Relaxed structures: InTe

In InTe, one In atom in 16 (4-fold site) was replaced by Y or Er. All runs used one cell of 32 atoms, in which the atoms and the lattice relaxed.

InTe (I4/mcm), relaxed in LDA (CP2K):
{"group": "I4/mcm", "cell": {"a": 8.269, "c": 7.046}, "sites": [["In", "4a", 0, 0, 0.25], ["In", "4b", 0, 0.5, 0.25], ["Te", "8h", 0.1879, 0.3121, 0]]}

Y substituting for In (4-fold site) in InTe (I4/mcm), 1 in 16, relaxed in PBEsol (our DFT code):
{"group": "I-4m2", "cell": {"a": 11.726, "c": 14.257}, "sites": [["In", "2b", 0, 0, 0.5], ["In", "2c", 0, 0.5, 0.25], ["In", "2d", 0, 0.5, 0.75], ["In", "4e", 0, 0, 0.2484], ["In", "4f", 0, 0.5, 0.0019], ["In", "8g", 0.2476, 0.2476, 0.5], ["In", "8h", 0.2478, 0.2522, 0.75], ["Te", "8i", 0, 0.1869, 0.3743], ["Te", "8i", 0, 0.194, 0.8696], ["Te", "8i", 0, 0.3105, 0.1256], ["Te", "8i", 0, 0.3133, 0.6224], ["Y", "2a", 0, 0, 0]]}

Y substituting for In (4-fold site) in InTe (I4/mcm), 1 in 16, relaxed in r2SCAN (our DFT code):
{"group": "I-4m2", "cell": {"a": 12.168, "c": 14.511}, "sites": [["In", "2b", 0, 0, 0.5], ["In", "2c", 0, 0.5, 0.25], ["In", "2d", 0, 0.5, 0.75], ["In", "4e", 0, 0, 0.249], ["In", "4f", 0, 0.5, 0.0018], ["In", "8g", 0.2445, 0.2445, 0.5], ["In", "8h", 0.2461, 0.2539, 0.75], ["Te", "8i", 0, 0.1784, 0.3747], ["Te", "8i", 0, 0.1854, 0.8685], ["Te", "8i", 0, 0.3203, 0.1255], ["Te", "8i", 0, 0.3221, 0.6233], ["Y", "2a", 0, 0, 0]]}

Y substituting for In (4-fold site) in InTe (I4/mcm), 1 in 16, relaxed in HSE06 (our DFT code):
{"group": "I-4m2", "cell": {"a": 12.117, "c": 14.48}, "sites": [["In", "2b", 0, 0, 0.5], ["In", "2c", 0, 0.5, 0.25], ["In", "2d", 0, 0.5, 0.75], ["In", "4e", 0, 0, 0.2489], ["In", "4f", 0, 0.5, 0.0014], ["In", "8g", 0.2458, 0.2458, 0.5], ["In", "8h", 0.247, 0.253, 0.75], ["Te", "8i", 0, 0.1785, 0.3746], ["Te", "8i", 0, 0.1859, 0.8686], ["Te", "8i", 0, 0.3202, 0.1254], ["Te", "8i", 0, 0.3219, 0.6234], ["Y", "2a", 0, 0, 0]]}

Y substituting for In (4-fold site) in InTe (I4/mcm), 1 in 16, relaxed in LDA (CP2K):
{"group": "I-4m2", "cell": {"a": 11.679, "c": 14.179}, "sites": [["In", "2b", 0, 0, 0.5], ["In", "2c", 0, 0.5, 0.25], ["In", "2d", 0, 0.5, 0.75], ["In", "4e", 0, 0, 0.2481], ["In", "4f", 0, 0.5, 0.0018], ["In", "8g", 0.2477, 0.2477, 0.5], ["In", "8h", 0.2478, 0.2522, 0.75], ["Te", "8i", 0, 0.1865, 0.3741], ["Te", "8i", 0, 0.1935, 0.8703], ["Te", "8i", 0, 0.3108, 0.1255], ["Te", "8i", 0, 0.3135, 0.6225], ["Y", "2a", 0, 0, 0]]}

Er substituting for In (4-fold site) in InTe (I4/mcm), 1 in 16, spin-polarized, relaxed in PBEsol (our DFT code):
{"group": "I-4m2", "cell": {"a": 11.662, "c": 14.297}, "sites": [["Er", "2a", 0, 0, 0], ["In", "2b", 0, 0, 0.5], ["In", "2c", 0, 0.5, 0.25], ["In", "2d", 0, 0.5, 0.75], ["In", "4e", 0, 0, 0.2478], ["In", "4f", 0, 0.5, 0.0024], ["In", "8g", 0.2495, 0.2495, 0], ["In", "8h", 0.2467, 0.2533, 0.75], ["Te", "8i", 0, 0.1878, 0.3743], ["Te", "8i", 0, 0.197, 0.867], ["Te", "8i", 0, 0.3094, 0.1258], ["Te", "8i", 0, 0.313, 0.6222]]}

Er substituting for In (4-fold site) in InTe (I4/mcm), 1 in 16, spin-polarized, relaxed in r2SCAN (our DFT code):
{"group": "I-4m2", "cell": {"a": 12.118, "c": 14.528}, "sites": [["Er", "2a", 0, 0, 0], ["In", "2b", 0, 0, 0.5], ["In", "2c", 0, 0.5, 0.25], ["In", "2d", 0, 0.5, 0.75], ["In", "4e", 0, 0, 0.2489], ["In", "4f", 0, 0.5, 0.0018], ["In", "8g", 0.2464, 0.2464, 0.5], ["In", "8h", 0.2451, 0.2549, 0.75], ["Te", "8i", 0, 0.1791, 0.3747], ["Te", "8i", 0, 0.1861, 0.8683], ["Te", "8i", 0, 0.3196, 0.1254], ["Te", "8i", 0, 0.3215, 0.6233]]}
